Relaxed structures: CoGa

In CoGa, one Ga atom in 16 was replaced by Fe or As. All runs used one cell of 32 atoms, in which the atoms and the lattice relaxed.

Fe substituting for Ga in CoGa (Pm-3m), 1 in 16, spin-polarized, relaxed in PBEsol:
{"group": "Fm-3m", "cell": {"a": 11.353}, "sites": [["Co", "32f", 0.1248, 0.1248, 0.1248], ["Co", "32f", 0.1248, 0.1248, 0.3752], ["Fe", "4b", 0, 0, 0.5], ["Ga", "4a", 0, 0, 0], ["Ga", "8c", 0.25, 0.25, 0.25], ["Ga", "24d", 0, 0.25, 0.25], ["Ga", "24e", 0, 0, 0.2527]]}

Fe substituting for Ga in CoGa (Pm-3m), 1 in 16, spin-polarized, relaxed in r2SCAN (doubtful):
{"group": "Fm-3m", "cell": {"a": 11.415}, "sites": [["Co", "32f", 0.1244, 0.1244, 0.1244], ["Co", "32f", 0.1251, 0.1251, 0.3749], ["Fe", "4b", 0, 0, 0.5], ["Ga", "4a", 0, 0, 0], ["Ga", "8c", 0.25, 0.25, 0.25], ["Ga", "24d", 0, 0.25, 0.25], ["Ga", "24e", 0, 0, 0.2521]]}

As substituting for Ga in CoGa (Pm-3m), 1 in 16, spin-polarized, relaxed in PBEsol:
{"group": "Fm-3m", "cell": {"a": 11.379}, "sites": [["As", "4b", 0, 0, 0.5], ["Co", "32f", 0.1217, 0.1217, 0.3783], ["Co", "32f", 0.1261, 0.1261, 0.1261], ["Ga", "4a", 0, 0, 0], ["Ga", "8c", 0.25, 0.25, 0.25], ["Ga", "24d", 0, 0.25, 0.25], ["Ga", "24e", 0, 0, 0.2448]]}

As substituting for Ga in CoGa (Pm-3m), 1 in 16, spin-polarized, relaxed in r2SCAN (doubtful):
{"group": "Fm-3m", "cell": {"a": 11.433}, "sites": [["As", "4b", 0, 0, 0.5], ["Co", "32f", 0.1213, 0.1213, 0.3787], ["Co", "32f", 0.1264, 0.1264, 0.1264], ["Ga", "4a", 0, 0, 0], ["Ga", "8c", 0.25, 0.25, 0.25], ["Ga", "24d", 0, 0.25, 0.25], ["Ga", "24e", 0, 0, 0.2444]]}
